Crystal record: Pt5NiGe3 (Amm2)

The starting structure is that of Pt2Ge (P-62m), with 1/6 of the Pt replaced by Ni in one ordered arrangement.

Method
r2SCAN: meta-GGA DFT (VASP), gave the structure
SevenNet-l3i5: machine-learned potential, relaxed for itself

Computing times, on virtual CPUs of a shared AMD EPYC server
Method | k-points | One run
r2SCAN (VASP) | 9×5×5 | not given
r2SCAN (GPAW) | 9×5×5 | 4 min on 8 CPUs
MS-PBEl (VASP) | 9×5×5 | not given
SevenNet-l3i5 | n/a | under 1 s on 1 CPU
PBEsol+DMFT (w2dynamics) | 10×6×6 | not given
One run is the wall time to compute the 9-atom cell from scratch, at fixed geometry with those k-points, plus any analysis of its bands, orbitals and charges, which differs between methods. DMFT's k-points and times are for primitive cells, which can have fewer atoms, and one run covers its bands and all the iterations of its loop.

The properties listed below are for a state with no moment on Ni. The density of states is a broadened average over interpolated bands, and can be 20% or more from the value at the Fermi level itself.

Structure
The crystal is orthorhombic, Amm2 (No. 38), with a = 3.579 Å, b = 11.518 Å, c = 6.525 Å. Its sites are Ni 2a (0, 0, 0.255); Ge 4d (0, 0.1578, 0.492), 2b (1/2, 0, 0.997); Pt 4e (1/2, 0.1779, 0.217), 2b (1/2, 0, 0.602), 4d (0, 0.3587, 0.364).

Properties
Property | r2SCAN | SevenNet-l3i5
Formation energy (eV/atom) | −0.373 | −0.395
Volume per atom (Å³) | 14.95 | 15.30
Bulk modulus (GPa) | n/a | 171
Density of states at E_F (states/eV per atom) | 0.26 | n/a

It has no band gap in r2SCAN, and the states at the Fermi level are mainly Pt d and Ni d. Dynamical mean-field theory (PBEsol+DMFT in w2dynamics; U = 8.5 eV and J = 0.93 eV on Ni d) describes the paramagnet at 600 K. Such results depend on U and J. The paramagnet is a Fermi liquid. It has a mass enhancement of 1.1 and no large unscreened d moment.

Stability
At 0 K, SevenNet-l3i5 finds no imaginary vibration in a supercell of 72 atoms.